Relaxed structures: Nb3Pt2

In Nb3Pt2, every Pt atom was replaced by Ni or Ag. Each began in the structure of Nb3Pt2, and the atoms and the lattice relaxed within its symmetry.

Nb3Pt2 (P63/mmc), relaxed in r2SCAN (our DFT code):
{"group": "P6_3/mmc", "cell": {"a": 3.988, "c": 14.035}, "sites": [["Nb", "2b", 0, 0, 0.25], ["Nb", "4f", "1/3", "2/3", 0.5583], ["Pt", "4f", "1/3", "2/3", 0.1523]]}

Nb3Pt2 (P63/mmc), relaxed in MS0 (VASP):
{"group": "P6_3/mmc", "cell": {"a": 3.99, "c": 13.793}, "sites": [["Nb", "2b", 0, 0, 0.25], ["Nb", "4f", "1/3", "2/3", 0.5601], ["Pt", "4f", "1/3", "2/3", 0.1518]]}

Nb3Pt2 (P63/mmc), relaxed in HSE06 (our DFT code):
{"group": "P6_3/mmc", "cell": {"a": 3.962, "c": 14.029}, "sites": [["Nb", "2b", 0, 0, 0.25], ["Nb", "4f", "1/3", "2/3", 0.5581], ["Pt", "4f", "1/3", "2/3", 0.1527]]}

Nb3Pt2 (P63/mmc), relaxed in HISS (our DFT code):
{"group": "P6_3/mmc", "cell": {"a": 3.953, "c": 14.028}, "sites": [["Nb", "2b", 0, 0, 0.25], ["Nb", "4f", "1/3", "2/3", 0.5585], ["Pt", "4f", "1/3", "2/3", 0.153]]}

Nb3Ni2 (P63/mmc), relaxed in PBEsol (our DFT code):
{"group": "P6_3/mmc", "cell": {"a": 3.784, "c": 13.011}, "sites": [["Nb", "2b", 0, 0, 0.25], ["Nb", "4f", "1/3", "2/3", 0.5656], ["Ni", "4f", "1/3", "2/3", 0.1561]]}

Nb3Ni2 (P63/mmc), relaxed in MS0 (VASP):
{"group": "P6_3/mmc", "cell": {"a": 3.792, "c": 13.022}, "sites": [["Nb", "2b", 0, 0, 0.25], ["Nb", "4f", "1/3", "2/3", 0.5664], ["Ni", "4f", "1/3", "2/3", 0.1565]]}

Nb3Ni2 (P63/mmc), relaxed in HSE06 (our DFT code):
{"group": "P6_3/mmc", "cell": {"a": 3.766, "c": 13.21}, "sites": [["Nb", "2b", 0, 0, 0.25], ["Nb", "4f", "1/3", "2/3", 0.5648], ["Ni", "4f", "1/3", "2/3", 0.1574]]}

Nb3Ni2 (P63/mmc), relaxed in HISS (our DFT code):
{"group": "P6_3/mmc", "cell": {"a": 3.75, "c": 13.231}, "sites": [["Nb", "2b", 0, 0, 0.25], ["Nb", "4f", "1/3", "2/3", 0.565], ["Ni", "4f", "1/3", "2/3", 0.1576]]}

Nb3Ag2 (P63/mmc), unstable to distortion according to a learned potential, relaxed in PBEsol (our DFT code):
{"group": "P6_3/mmc", "cell": {"a": 4.651, "c": 10.579}, "sites": [["Ag", "4f", "1/3", "2/3", 0.1261], ["Nb", "2b", 0, 0, 0.25], ["Nb", "4f", "1/3", "2/3", 0.6285]]}

Nb3Ag2 (P63/mmc), unstable to distortion according to a learned potential, relaxed in MS0 (VASP):
{"group": "P6_3/mmc", "cell": {"a": 4.661, "c": 10.657}, "sites": [["Ag", "4f", "1/3", "2/3", 0.1273], ["Nb", "2b", 0, 0, 0.25], ["Nb", "4f", "1/3", "2/3", 0.6274]]}

Nb3Ag2 (P63/mmc), unstable to distortion according to a learned potential, relaxed in HSE06 (our DFT code):
{"group": "P6_3/mmc", "cell": {"a": 4.705, "c": 10.638}, "sites": [["Ag", "4f", "1/3", "2/3", 0.126], ["Nb", "2b", 0, 0, 0.25], ["Nb", "4f", "1/3", "2/3", 0.6313]]}

Nb3Ag2 (P63/mmc), unstable to distortion according to a learned potential, relaxed in HISS (our DFT code):
{"group": "P6_3/mmc", "cell": {"a": 4.714, "c": 10.614}, "sites": [["Ag", "4f", "1/3", "2/3", 0.1263], ["Nb", "2b", 0, 0, 0.25], ["Nb", "4f", "1/3", "2/3", 0.6318]]}

Nb3Ni2 (P63/mmc), held on the lattice of Nb3Pt2, relaxed in r2SCAN (our DFT code):
{"group": "P6_3/mmc", "cell": {"a": 3.988, "c": 14.035}, "sites": [["Nb", "2b", 0, 0, 0.25], ["Nb", "4f", "1/3", "2/3", 0.5663], ["Ni", "4f", "1/3", "2/3", 0.1582]]}

Nb3Ni2 (P63/mmc), held on the lattice of Nb3Pt2, relaxed in PBEsol (our DFT code):
{"group": "P6_3/mmc", "cell": {"a": 3.965, "c": 13.906}, "sites": [["Nb", "2b", 0, 0, 0.25], ["Nb", "4f", "1/3", "2/3", 0.5659], ["Ni", "4f", "1/3", "2/3", 0.1577]]}

Nb3Ni2 (P63/mmc), held on the lattice of Nb3Pt2, relaxed in MS0 (VASP):
{"group": "P6_3/mmc", "cell": {"a": 3.99, "c": 13.793}, "sites": [["Nb", "2b", 0, 0, 0.25], ["Nb", "4f", "1/3", "2/3", 0.5674], ["Ni", "4f", "1/3", "2/3", 0.1571]]}

Nb3Ni2 (P63/mmc), held on the lattice of Nb3Pt2, relaxed in HSE06 (our DFT code):
{"group": "P6_3/mmc", "cell": {"a": 3.962, "c": 14.029}, "sites": [["Nb", "2b", 0, 0, 0.25], ["Nb", "4f", "1/3", "2/3", 0.5646], ["Ni", "4f", "1/3", "2/3", 0.159]]}

Nb3Ni2 (P63/mmc), held on the lattice of Nb3Pt2, relaxed in HISS (our DFT code):
{"group": "P6_3/mmc", "cell": {"a": 3.953, "c": 14.027}, "sites": [["Nb", "2b", 0, 0, 0.25], ["Nb", "4f", "1/3", "2/3", 0.5651], ["Ni", "4f", "1/3", "2/3", 0.1592]]}
